Computed properties of ZrTa5Al3C3 (Cm)

ZrTa5Al3C3 was modelled from Ti2AlC (R3m) by replacing Ti by Zr, then replacing 83.3% of the Zr by Ta in an ordered pattern.

How was it computed?
Structure relaxed by r2SCAN in a DFT program. Relaxed separately: PBEsol and the machine-learned potential PET-MAD-S 1.6.

Computing times, on virtual CPUs of a shared AMD EPYC server
Method | k-points | One run
r2SCAN | 7×7×5 | 2.4 min on 1 CPU
PBEsol | 7×7×5 | 93 s on 1 CPU
r2SCAN+SOC | 7×7×5 | 3.9 min on 2 CPUs
HSE03 | 7×7×5 | 3.5 min on 8 CPUs
PET-MAD-S 1.6 | n/a | under 1 s on 1 CPU
One run is the wall time to compute the 12-atom cell from scratch, at fixed geometry with those k-points, plus any analysis of its bands, orbitals and charges, which differs between methods.

The formation energy's elemental references include diamond-cubic C. The density of states is a broadened average over interpolated bands, and can be 20% or more from the value at the Fermi level itself.

Where are the atoms?
data_ZrTa5Al3C3
_symmetry_space_group_name_H-M 'Cm'
_symmetry_Int_Tables_number 8
_cell_length_a 5.378
_cell_length_b 9.306
_cell_length_c 7.271
_cell_angle_alpha 90
_cell_angle_beta 104.31
_cell_angle_gamma 90
loop_
_atom_site_label
_atom_site_fract_x
_atom_site_fract_y
_atom_site_fract_z
C1 0.1137 0.1677 0.8328
C2 0.605 0 0.8326
Al1 0.4316 0.319 0.3354
Al2 0.4725 0 0.3355
Zr1 0.0097 0 0.0283
Ta1 0.0024 0.3337 0.0081
Ta2 0.2212 0.3349 0.6589
Ta3 0.2136 0 0.6489

What does the calculation predict?
Method | Formation energy (eV/atom) | Volume per atom (Å³) | Bulk modulus (GPa) | Density of states within 0.4 eV of E_F (states/eV per atom)
r2SCAN | −0.645 | 14.69 | n/a | 0.27
PBEsol | −0.607 | 14.50 | 193 | 0.29
PET-MAD-S 1.6 | −0.615 | 14.73 | 151 | n/a

It has no band gap in r2SCAN, and the states at the Fermi level are mainly Ta d. It has none in HSE03 either.

What is known of its stability?
At 0 K, r2SCAN finds no imaginary vibration at the zone centre. Its r2SCAN energy of mixing from Zr2AlC and Ta2AlC in the R3m structure is −12 meV/atom.